Relaxed structures: MnAu9Ag2

One point defect at a time was put into MnAu9Ag2: Mn-on-Au antisite (site 3 of 4); H interstitial. The perfect cell has 24 atoms. Its lattice was held, and the atoms relaxed.

MnAu9Ag2 (P4/mmm), spin-polarized, not the ground state, relaxed in PBEsol:
{"group": "P4/mmm", "cell": {"a": 4.079, "c": 12.058}, "sites": [["Ag", "2g", 0, 0, 0.3322], ["Au", "1c", 0.5, 0.5, 0], ["Au", "2e", 0, 0.5, 0.5], ["Au", "2h", 0.5, 0.5, 0.3318], ["Au", "4i", 0, 0.5, 0.1622], ["Mn", "1a", 0, 0, 0]]}

A neutral Mn-on-Au antisite (site 3 of 4) in MnAu9Ag2 (P4/mmm), 24-atom cell, spin-polarized, not the ground state, relaxed in PBEsol:
{"group": "I4mm", "cell": {"a": 5.769, "c": 24.116}, "sites": [["Ag", "4b", 0, 0.5, 0.167], ["Ag", "4b", 0, 0.5, 0.334], ["Au", "2a", 0, 0, 0.1657], ["Au", "2a", 0, 0, 0.4996], ["Au", "2a", 0, 0, 0.6662], ["Au", "2a", 0, 0, 0.834], ["Au", "2a", 0, 0, 0.9996], ["Au", "8c", 0.2473, 0.2473, 0.2516], ["Au", "8c", 0.2485, 0.2485, 0.4175], ["Au", "8c", 0.2499, 0.2499, 0.5809], ["Mn", "2a", 0, 0, 0.3342], ["Mn", "4b", 0, 0.5, 0.4994]]}

A neutral Mn-on-Au antisite (site 3 of 4) in MnAu9Ag2 (P4/mmm), 24-atom cell, spin-polarized, not the ground state, relaxed in r2SCAN:
{"group": "I4mm", "cell": {"a": 5.837, "c": 24.383}, "sites": [["Ag", "4b", 0, 0.5, 0.1671], ["Ag", "4b", 0, 0.5, 0.3337], ["Au", "2a", 0, 0, 0.1658], ["Au", "2a", 0, 0, 0.4995], ["Au", "2a", 0, 0, 0.6664], ["Au", "2a", 0, 0, 0.8336], ["Au", "2a", 0, 0, 0], ["Au", "8c", 0.2472, 0.2472, 0.2515], ["Au", "8c", 0.249, 0.249, 0.4173], ["Au", "8c", 0.2497, 0.2497, 0.5813], ["Mn", "2a", 0, 0, 0.3342], ["Mn", "4b", 0, 0.5, 0.4995]]}

A neutral H interstitial in MnAu9Ag2 (P4/mmm), 24-atom cell, spin-polarized, not the ground state, relaxed in PBEsol:
25
Lattice="4.0794 4.0794 0 4.0794 -4.0794 0 0 4.0794 -12.058" pbc="T T T"
Mn 4.079 -0.003 -12.034
Mn 4.079 4.083 -12.034
Au 2.05 6.119 -12.035
Au 6.109 6.119 -12.035
Au 4.079 2.04 -10.094
Au 2.04 4.079 -10.097
Au 6.119 4.079 -10.097
Au 4.079 6.119 -10.087
Ag 4.079 0.008 -8.059
Au 2.04 2.04 -8.067
Au 6.118 2.04 -8.067
Ag 4.079 4.072 -8.059
Au 4.079 6.119 -6.087
Au 4.079 2.04 -6.044
Au 2.04 4.079 -6.034
Au 6.119 4.079 -6.034
H 4.079 -2.04 -4.22
Ag 4.079 0.054 -3.992
Au 2.045 2.04 -3.982
Au 6.114 2.04 -3.982
Ag 4.079 4.025 -3.992
Au 4.079 -2.04 -1.885
Au 2.04 0 -1.929
Au 6.119 0 -1.929
Au 4.079 2.04 -1.928

A neutral H interstitial in MnAu9Ag2 (P4/mmm), 24-atom cell, spin-polarized, not the ground state, relaxed in r2SCAN:
25
Lattice="4.1272 4.1272 0 4.1272 -4.1272 0 0 4.1272 -12.1915" pbc="T T T"
Mn 4.127 -0.005 -12.163
Mn 4.127 4.133 -12.163
Au 2.078 6.191 -12.165
Au 6.177 6.191 -12.165
Au 4.127 2.064 -10.193
Au 2.064 4.127 -10.202
Au 6.191 4.127 -10.202
Au 4.127 6.191 -10.185
Au 2.062 2.064 -8.15
Au 6.192 2.064 -8.15
Ag 4.127 0.012 -8.139
Ag 4.127 4.116 -8.139
Au 4.127 6.191 -6.165
Au 2.064 0 -6.095
Au 4.127 2.064 -6.11
Au 2.064 4.127 -6.095
H 4.127 -2.064 -4.363
Ag 4.127 0.064 -4.037
Au 2.066 2.064 -4.021
Au 6.188 2.064 -4.021
Ag 4.127 4.063 -4.037
Au 2.064 0 -1.956
Au 6.191 0 -1.956
Au 4.127 2.064 -1.953
Au 4.127 -2.064 -1.892
